Relaxed structures: Zn2VO4

In Zn2VO4, one Zn atom in 8 (4-fold site) was replaced by Li or Au. All runs used one cell of 28 atoms, in which the atoms and the lattice relaxed.

Zn2VO4 (Imma), spin-polarized, relaxed in r2SCAN+D3(BJ)-ATM:
{"group": "Imma", "cell": {"a": 5.902, "b": 5.952, "c": 8.362}, "sites": [["O", "8h", 0, 0.0113, 0.7762], ["O", "8i", 0.2226, 0.25, 0.0036], ["V", "4a", 0, 0, 0], ["Zn", "4d", 0.25, 0.25, 0.75], ["Zn", "4e", 0, 0.25, 0.3672]]}

Zn2VO4 (Imma), spin-polarized, relaxed in HISS:
{"group": "Imma", "cell": {"a": 5.899, "b": 5.945, "c": 8.337}, "sites": [["O", "8h", 0, 0.0106, 0.7788], ["O", "8i", 0.2213, 0.25, 0.0028], ["V", "4a", 0, 0, 0], ["Zn", "4d", 0.25, 0.25, 0.75], ["Zn", "4e", 0, 0.25, 0.3663]]}

Li substituting for Zn (4-fold site) in Zn2VO4 (Imma), 1 in 8, spin-polarized, relaxed in r2SCAN:
28
Lattice="-5.8697 0 0 0 -5.899 0 0 0 8.4693" pbc="T T T"
Zn 0 -2.95 0.041
Zn 0 0 0.041
O -4.465 -1.475 0.24
O -1.404 -1.475 0.24
Li -2.935 -4.424 0.959
O -2.935 -2.781 2.072
O 0 -2.764 2.139
V -4.325 -1.475 2.124
V -1.545 -1.475 2.124
O -2.935 -0.169 2.072
O 0 -0.186 2.139
Zn 0 -4.424 3.245
O -4.326 -1.475 3.982
O -1.543 -1.475 3.982
Zn -2.935 -5.867 4.258
Zn -2.935 -2.981 4.258
O -4.34 -4.424 4.468
O -1.529 -4.424 4.468
Zn 0 -1.475 5.198
O 0 -5.757 6.306
O 0 -3.092 6.306
O -2.935 -5.745 6.37
V -4.417 -4.424 6.41
V -1.452 -4.424 6.41
O -2.935 -3.104 6.37
Zn -2.935 -1.475 7.482
O -4.479 -4.424 8.196
O -1.391 -4.424 8.196

Li substituting for Zn (4-fold site) in Zn2VO4 (Imma), 1 in 8, spin-polarized, relaxed in PBEsol:
28
Lattice="-5.717 0 0 0 -5.8967 0 0 0 8.6073" pbc="T T T"
Zn 0 -5.89 0.101
Zn 0 -2.955 0.101
O -4.335 -1.474 0.255
O -1.382 -1.474 0.255
Li -2.858 -4.422 0.954
O -2.858 -2.823 2.117
V -4.182 -1.474 2.15
V -1.535 -1.474 2.15
O -2.858 -0.125 2.117
O 0 -2.777 2.176
O 0 -0.172 2.176
Zn 0 -4.422 3.281
O -4.201 -1.474 4.03
O -1.516 -1.474 4.03
Zn -2.858 -5.87 4.356
Zn -2.858 -2.975 4.356
O -4.246 -4.422 4.572
O -1.471 -4.422 4.572
Zn 0 -1.474 5.231
O 0 -5.795 6.39
O 0 -3.05 6.39
O -2.858 -5.734 6.475
V -4.362 -4.422 6.506
V -1.355 -4.422 6.506
O -2.858 -3.111 6.475
Zn -2.858 -1.474 7.576
O -4.369 -4.422 8.299
O -1.348 -4.422 8.299

Li substituting for Zn (4-fold site) in Zn2VO4 (Imma), 1 in 8, spin-polarized, relaxed in r2SCAN+D3(BJ)-ATM:
28
Lattice="-5.8631 0 0 0 -5.8807 0 0 0 8.4451" pbc="T T T"
Zn 0 -5.879 0.039
Zn 0 -2.943 0.039
O -4.459 -1.47 0.238
O -1.404 -1.47 0.238
Li -2.932 -4.411 0.953
O -2.932 -2.778 2.065
O 0 -2.753 2.132
V -4.317 -1.47 2.116
V -1.546 -1.47 2.116
O -2.932 -0.163 2.065
O 0 -0.188 2.132
Zn 0 -4.411 3.234
O -4.321 -1.47 3.971
O -1.542 -1.47 3.971
Zn -2.932 -5.848 4.247
Zn -2.932 -2.973 4.247
O -4.338 -4.411 4.453
O -1.525 -4.411 4.453
Zn 0 -1.47 5.183
O 0 -5.742 6.291
O 0 -3.079 6.291
O -2.932 -5.726 6.352
V -4.414 -4.411 6.394
V -1.449 -4.411 6.394
O -2.932 -3.096 6.352
Zn -2.932 -1.47 7.456
O -4.47 -4.411 8.181
O -1.393 -4.411 8.181

Li substituting for Zn (4-fold site) in Zn2VO4 (Imma), 1 in 8, spin-polarized, relaxed in HISS:
28
Lattice="-5.8325 0 0 0 -5.901 0 0 0 8.4235" pbc="T T T"
Zn 0 -5.896 0.028
Zn 0 -2.955 0.028
O -4.421 -1.475 0.278
O -1.411 -1.475 0.278
Li -2.916 -4.426 0.9
O -2.916 -2.776 2.06
O 0 -2.743 2.12
V -4.272 -1.475 2.108
V -1.561 -1.475 2.108
O -2.916 -0.175 2.06
O 0 -0.208 2.12
Zn 0 -4.426 3.232
O -4.302 -1.475 3.921
O -1.531 -1.475 3.921
Zn -2.916 -5.865 4.27
Zn -2.916 -2.987 4.27
O -4.313 -4.426 4.447
O -1.52 -4.426 4.447
Zn 0 -1.475 5.188
O -2.916 -5.759 6.334
O 0 -5.755 6.289
O -2.916 -3.093 6.334
O 0 -3.096 6.289
V -4.379 -4.426 6.378
V -1.454 -4.426 6.378
Zn -2.916 -1.475 7.434
O -4.441 -4.426 8.141
O -1.392 -4.426 8.141

Li substituting for Zn (4-fold site) in Zn2VO4 (Imma), 1 in 8, spin-polarized, relaxed in HSE06:
28
Lattice="-5.8564 0 0 0 -5.9321 0 0 0 8.4705" pbc="T T T"
Zn 0 -5.926 0.028
Zn 0 -2.972 0.028
O -4.443 -1.483 0.277
O -1.413 -1.483 0.277
Li -2.928 -4.449 0.912
O -2.928 -2.791 2.064
O 0 -2.759 2.131
V -4.288 -1.483 2.12
V -1.569 -1.483 2.12
O -2.928 -0.175 2.064
O 0 -0.207 2.131
Zn 0 -4.449 3.25
O -4.32 -1.483 3.944
O -1.536 -1.483 3.944
Zn -2.928 -5.896 4.293
Zn -2.928 -3.003 4.293
O -4.33 -4.449 4.474
O -1.527 -4.449 4.474
Zn 0 -1.483 5.221
O 0 -5.783 6.322
O 0 -3.116 6.322
O -2.928 -5.789 6.371
V -4.396 -4.449 6.416
V -1.46 -4.449 6.416
O -2.928 -3.11 6.371
Zn -2.928 -1.483 7.474
O -4.454 -4.449 8.19
O -1.403 -4.449 8.19

Au substituting for Zn (4-fold site) in Zn2VO4 (Imma), 1 in 8, spin-polarized, relaxed in r2SCAN:
28
Lattice="-5.8969 0 0 0 -6.1134 0 0 0 8.4732" pbc="T T T"
O -4.534 -1.528 0.191
O -1.363 -1.528 0.191
Au -2.948 -4.585 1.729
O -2.948 -2.665 2.012
O -2.948 -0.392 2.012
O 0 -2.879 2.132
V -4.471 -1.528 2.111
V -1.426 -1.528 2.111
O 0 -0.177 2.132
Zn 0 -4.585 3.239
O -4.341 -1.528 3.981
O -1.556 -1.528 3.981
Zn -2.948 -3.057 4.301
Zn -2.948 0 4.301
O -4.349 -4.585 4.455
O -1.548 -4.585 4.455
Zn 0 -1.528 5.223
O 0 -5.953 6.257
O 0 -3.217 6.257
O -2.948 -5.956 6.372
V -4.408 -4.585 6.386
V -1.489 -4.585 6.386
O -2.948 -3.214 6.372
Zn -2.948 -1.528 7.504
O -4.59 -4.585 8.112
O -1.307 -4.585 8.112
Zn 0 -3.021 8.392
Zn 0 -0.036 8.392

Au substituting for Zn (4-fold site) in Zn2VO4 (Imma), 1 in 8, spin-polarized, relaxed in r2SCAN+D3(BJ)-ATM:
28
Lattice="-5.8801 0 0 0 -6.1074 0 0 0 8.4445" pbc="T T T"
O -4.519 -1.527 0.186
O -1.361 -1.527 0.186
Au -2.94 -4.581 1.716
O -2.94 -2.663 2.005
O -2.94 -0.391 2.005
O 0 -2.878 2.124
V -4.457 -1.527 2.102
V -1.423 -1.527 2.102
O 0 -0.176 2.124
Zn 0 -4.581 3.221
O -4.328 -1.527 3.97
O -1.552 -1.527 3.97
Zn -2.94 -3.054 4.286
Zn -2.94 0 4.286
O -4.338 -4.581 4.437
O -1.542 -4.581 4.437
Zn 0 -1.527 5.207
O 0 -5.952 6.237
O 0 -3.209 6.237
O -2.94 -5.95 6.351
V -4.401 -4.581 6.365
V -1.479 -4.581 6.365
O -2.94 -3.211 6.351
Zn -2.94 -1.527 7.469
O -4.574 -4.581 8.094
O -1.306 -4.581 8.094
Zn 0 -3.019 8.369
Zn 0 -0.034 8.369

Au substituting for Zn (4-fold site) in Zn2VO4 (Imma), 1 in 8, spin-polarized, relaxed in HISS:
28
Lattice="-5.977 0 0 0 -6.1186 0 0 0 8.1986" pbc="T T T"
O -4.584 -1.53 0.181
O -1.393 -1.53 0.181
Au -2.989 -4.589 1.445
O -2.989 -2.703 1.954
V -4.521 -1.53 2.041
V -1.456 -1.53 2.041
O -2.989 -0.356 1.954
O 0 -2.859 2.071
O 0 -0.2 2.071
Zn 0 -4.589 3.156
O -4.4 -1.53 3.873
O -1.577 -1.53 3.873
Zn -2.989 -3.038 4.174
Zn -2.989 -0.021 4.174
O -4.369 -4.589 4.257
O -1.608 -4.589 4.257
Zn 0 -1.53 5.076
O 0 -5.923 6.057
O 0 -3.255 6.057
O -2.989 -5.927 6.187
V -4.482 -4.589 6.173
V -1.495 -4.589 6.173
O -2.989 -3.251 6.187
Zn -2.989 -1.53 7.229
O -4.609 -4.589 7.934
O -1.368 -4.589 7.934
Zn 0 -3.033 8.135
Zn 0 -0.027 8.135

Au substituting for Zn (4-fold site) in Zn2VO4 (Imma), 1 in 8, spin-polarized, relaxed in HSE06:
28
Lattice="-6.0019 0 0 0 -6.1468 0 0 0 8.2528" pbc="T T T"
O -4.606 -1.537 0.179
O -1.396 -1.537 0.179
Au -3.001 -4.61 1.488
O -3.001 -2.707 1.955
O -3.001 -0.367 1.955
O 0 -2.868 2.085
V -4.541 -1.537 2.053
V -1.46 -1.537 2.053
O 0 -0.205 2.085
Zn 0 -4.61 3.174
O -4.416 -1.537 3.895
O -1.586 -1.537 3.895
Zn -3.001 -3.056 4.202
Zn -3.001 -0.018 4.202
O -4.389 -4.61 4.288
O -1.613 -4.61 4.288
Zn 0 -1.537 5.11
O 0 -5.95 6.092
O 0 -3.27 6.092
O -3.001 -5.952 6.232
V -4.498 -4.61 6.217
V -1.504 -4.61 6.217
O -3.001 -3.268 6.232
Zn -3.001 -1.537 7.281
O -4.632 -4.61 7.985
O -1.37 -4.61 7.985
Zn 0 -3.045 8.186
Zn 0 -0.029 8.186
